MnAs2FeO6 (R3m)

This crystal was modelled from MnSb2FeO6 (R3; itself made from BiFeO3 by substitution) by replacing Sb by As.

How was it computed?
We optimised the atoms and lattice with plane-wave PBE in VASP, keeping the symmetry. For comparison we relaxed it with the machine-learned potential SevenNet-l3i5.

Computing times, on virtual CPUs of a shared server
Method | k-points | One run
PBE (VASP) | 7×7×7 | 3.1 min on 12 CPUs
SevenNet-l3i5 | n/a | under 1 s on 1 CPU
One run is the wall time to compute the 10-atom cell from scratch, at fixed geometry with those k-points, plus any analysis of its bands, orbitals and charges, which differs between methods.

A machine-learned potential finds that this structure, once disturbed, distorts and gains at least 10 meV per atom. The density of states is a broadened average over interpolated bands, and can be 20% or more from the value at the Fermi level itself. PBE often misses the gap of magnetic compounds like this one. The formation energy's elemental references include antiferromagnetic fcc Mn. Bulk MnAs2FeO6 was computed with one antiparallel order, which can lower its symmetry. At its relaxed geometry under PBE, the parallel order ends about 175 meV per magnetic atom higher, and no other order was tried.

Where are the atoms?
The crystal is trigonal (R3m). Its primitive cell in fractional coordinates:
a, b, c = 5.867, 5.867, 5.867 Å; α, β, γ = 56.51°, 56.51°, 56.51°
O 0.9593 0.9594 0.4123
O 0.9594 0.4123 0.9593
O 0.4123 0.9593 0.9594
O 0.4507 0.9189 0.4508
O 0.9189 0.4508 0.4507
O 0.4508 0.4507 0.9189
Mn 0.2139 0.2139 0.2139
Fe 0.7231 0.7231 0.7231
As 0.5332 0.5332 0.5332
As 0.0324 0.0324 0.0324

What does the calculation predict?
Method | Formation energy (eV/atom) | Spin moment per atom (μB) | Volume per atom (Å³) | Density of states at E_F (states/eV per atom)
PBE | −1.270 | 0.10 | 13.13 | 0.22
SevenNet-l3i5 | n/a | n/a | 13.54 | n/a

It has no band gap in PBE, and the states at the Fermi level are mainly Mn d and Fe d.

What is known of its stability?
At 0 K, SevenNet-l3i5 finds it unstable, with imaginary vibration at the zone centre (down to 196i cm⁻¹).